Relaxed structures: WSeTe

A second layer was laid on a sheet of WSeTe, in different stackings. The atoms and the in-plane lattice relaxed, and the threefold axis kept the layers from sliding.

A sheet of WSeTe, two layers, parallel, Te over W, relaxed in PBE+D3(BJ) (VASP):
6
Lattice="3.395 0 0 -1.6975 2.9402 0 0 0 22.9925" pbc="T T F"
Te 0 0 6.395
W 1.698 0.98 8.275
Se 0 0 9.909
Te 1.698 0.98 13.083
W 0 1.96 14.962
Se 1.698 0.98 16.597
